Relaxed structures: YSi2

Shear strain was applied to YSi2 between [1-100] and [11-20]. The strain is the decrease of the right angle between them, in hundredths of a radian. Only the atoms relaxed in the strained cells.

YSi2 (P6/mmm), relaxed in SOGGA (VASP):
{"group": "P6/mmm", "cell": {"a": 4.064, "c": 3.853}, "sites": [["Si", "2d", "1/3", "2/3", 0.5], ["Y", "1a", 0, 0, 0]]}

YSi2 (P6/mmm), +1.12% shear strain between [1-100] and [11-20], relaxed in r2SCAN (VASP):
{"group": "P2/m", "cell": {"a": 4.06, "b": 3.982, "c": 4.08, "beta": 119.52}, "sites": [["Si", "2n", 0.3335, 0.5, 0.6683], ["Y", "1a", 0, 0, 0]]}

YSi2 (P6/mmm), +1.12% shear strain between [1-100] and [11-20], relaxed in PBEsol (GPAW):
{"group": "P2/m", "cell": {"a": 4.059, "b": 3.875, "c": 4.078, "beta": 119.52}, "sites": [["Si", "2n", 0.3334, 0.5, 0.6683], ["Y", "1a", 0, 0, 0]]}

YSi2 (P6/mmm), +1.12% shear strain between [1-100] and [11-20], relaxed in LDA (VASP):
{"group": "P2/m", "cell": {"a": 4.032, "b": 3.847, "c": 4.051, "beta": 119.52}, "sites": [["Si", "2n", 0.3334, 0.5, 0.6682], ["Y", "1a", 0, 0, 0]]}

YSi2 (P6/mmm), +1.12% shear strain between [1-100] and [11-20], relaxed in SOGGA (VASP):
{"group": "P2/m", "cell": {"a": 4.044, "b": 3.852, "c": 4.064, "beta": 119.52}, "sites": [["Si", "2n", 0.3334, 0.5, 0.6682], ["Y", "1a", 0, 0, 0]]}

YSi2 (P6/mmm), +2.25% shear strain between [1-100] and [11-20], relaxed in r2SCAN (VASP):
{"group": "P2/m", "cell": {"a": 4.04, "b": 3.982, "c": 4.08, "beta": 119.03}, "sites": [["Si", "2n", 0.3337, 0.5, 0.6697], ["Y", "1a", 0, 0, 0]]}

YSi2 (P6/mmm), +2.25% shear strain between [1-100] and [11-20], relaxed in PBEsol (GPAW):
{"group": "P2/m", "cell": {"a": 4.039, "b": 3.875, "c": 4.079, "beta": 119.03}, "sites": [["Si", "2n", 0.3336, 0.5, 0.6696], ["Y", "1a", 0, 0, 0]]}

YSi2 (P6/mmm), +2.25% shear strain between [1-100] and [11-20], relaxed in LDA (VASP):
{"group": "P2/m", "cell": {"a": 4.012, "b": 3.847, "c": 4.051, "beta": 119.03}, "sites": [["Si", "2n", 0.3334, 0.5, 0.6695], ["Y", "1a", 0, 0, 0]]}

YSi2 (P6/mmm), +2.25% shear strain between [1-100] and [11-20], relaxed in SOGGA (VASP):
{"group": "P2/m", "cell": {"a": 4.024, "b": 3.852, "c": 4.064, "beta": 119.03}, "sites": [["Si", "2n", 0.3335, 0.5, 0.6694], ["Y", "1a", 0, 0, 0]]}

YSi2 (P6/mmm), +3.38% shear strain between [1-100] and [11-20], relaxed in r2SCAN (VASP):
{"group": "P2/m", "cell": {"a": 4.02, "b": 3.982, "c": 4.08, "beta": 118.54}, "sites": [["Si", "2n", 0.3339, 0.5, 0.6708], ["Y", "1a", 0, 0, 0]]}

YSi2 (P6/mmm), +3.38% shear strain between [1-100] and [11-20], relaxed in PBEsol (GPAW):
{"group": "P2/m", "cell": {"a": 4.019, "b": 3.875, "c": 4.079, "beta": 118.54}, "sites": [["Si", "2n", 0.3337, 0.5, 0.6706], ["Y", "1a", 0, 0, 0]]}

YSi2 (P6/mmm), +3.38% shear strain between [1-100] and [11-20], relaxed in LDA (VASP):
{"group": "P2/m", "cell": {"a": 3.992, "b": 3.847, "c": 4.052, "beta": 118.54}, "sites": [["Si", "2n", 0.3336, 0.5, 0.6706], ["Y", "1a", 0, 0, 0]]}

YSi2 (P6/mmm), +3.38% shear strain between [1-100] and [11-20], relaxed in SOGGA (VASP):
{"group": "P2/m", "cell": {"a": 4.004, "b": 3.852, "c": 4.064, "beta": 118.54}, "sites": [["Si", "2n", 0.3336, 0.5, 0.6704], ["Y", "1a", 0, 0, 0]]}
